Computed properties of PbSi4O9 (P-6c2)

This crystal was derived from BaSi4O9 (P-6c2) by replacing Ba by Pb.

Method
r2SCAN: meta-GGA DFT (VASP), gave the structure
G0W0@PBEsol: many-body GW (VASP), at the r2SCAN geometry
PBEsol: plane-wave DFT (VASP), relaxed for itself

Computing times, on virtual CPUs of a shared Intel Xeon server
Method | k-points | One run
r2SCAN (VASP) | 4×4×2 | 4 min on 2 CPUs
PBEsol (VASP) | 4×4×2 | 3.6 min on 1 CPU
LAK (VASP) | 4×4×2 | 9.2 min on 1 CPU
TM (VASP) | 4×4×2 | 4.6 min on 2 CPUs
M05-2X (VASP) | 2×2×1 | 2.5 min on 8 CPUs
HSE06 (VASP) | 2×2×1 | 1.7 min on 8 CPUs
G0W0@PBEsol (VASP) | 2×2×1 | 6.4 min on 16 CPUs
evGW@r2SCAN (VASP) | 2×2×1 | 9.9 min on 16 CPUs
G0W0+BSE (VASP) | 4×4×2 | 19 min on 16 CPUs
One run is the wall time to compute the 28-atom cell from scratch, at fixed geometry with those k-points, plus any analysis of its bands, orbitals and charges, which differs between methods. The time of a method with +BSE in its name includes its semilocal bands and screening, but not the run whose gap it borrows.

The G0W0@PBEsol gap is rough, as its basis and k-mesh aren't fully converged. Spin-orbit coupling is left out of the properties listed below, though the crystal holds Pb.

Structure
{"space_group": "P-6c2 (No. 188)", "abc_angstrom": [6.416, 6.416, 9.419], "angles": [90, 90, 120], "sites": [["O", "6k", 0.0676, 0.5952, 0.25], ["O", "12l", 0.2344, 0.0116, 0.1064], ["Si", "2a", 0, 0, 0], ["Si", "6k", 0.1142, 0.3662, 0.25], ["Pb", "2e", 0.6667, 0.3333, 0]]}

Properties
Property | Method and value
Band gap (eV) | r2SCAN gives 3.67, G0W0@PBEsol gives 4.85, PBEsol gives 3.28
Formation energy (eV/atom) | r2SCAN gives −2.778, PBEsol gives −2.627
Volume per atom (Å³) | r2SCAN gives 11.99, PBEsol gives 12.03
Mean static permittivity | PBEsol gives 20.9

In r2SCAN the gap is indirect; the valence edge is mainly O p; the conduction edge is mainly Pb p. evGW@r2SCAN tends to overestimate gaps. The self-consistent evGW@r2SCAN in the program VASP gives a band gap of 5.62 eV. M05-2X typically makes a semiconductor's gap 2.1 eV too wide. The hybrid M05-2X in the program VASP disagrees on the band gap, giving 7.79 eV. Excitons were added by the Bethe-Salpeter equation (G0W0+BSE, in VASP), on PBEsol bands moved rigidly to the gap of G0W0@PBEsol. In tests, such excitons' binding energies lay up to 35% above those of published calculations. The ions are held still. In a polar crystal their screening weakens the real binding, at times severalfold if it is well under 1 eV. The equation's k-mesh and limited bands can put its refractive index 5% off, or 10% near the absorption edge. Too narrow a borrowed gap puts the excitons too low by as much, and an index too high. In G0W0+BSE, the lowest direct exciton's binding energy is 0.91 eV and the mean refractive index at 589 nm is 1.88. The binding energy counts from the smallest direct gap, and that exciton is dark or weak.

Stability
At 0 K, PBEsol finds no imaginary vibration at the zone centre, though the machine-learned potential SevenNet-l3i5 finds a vibration that is very soft or unstable.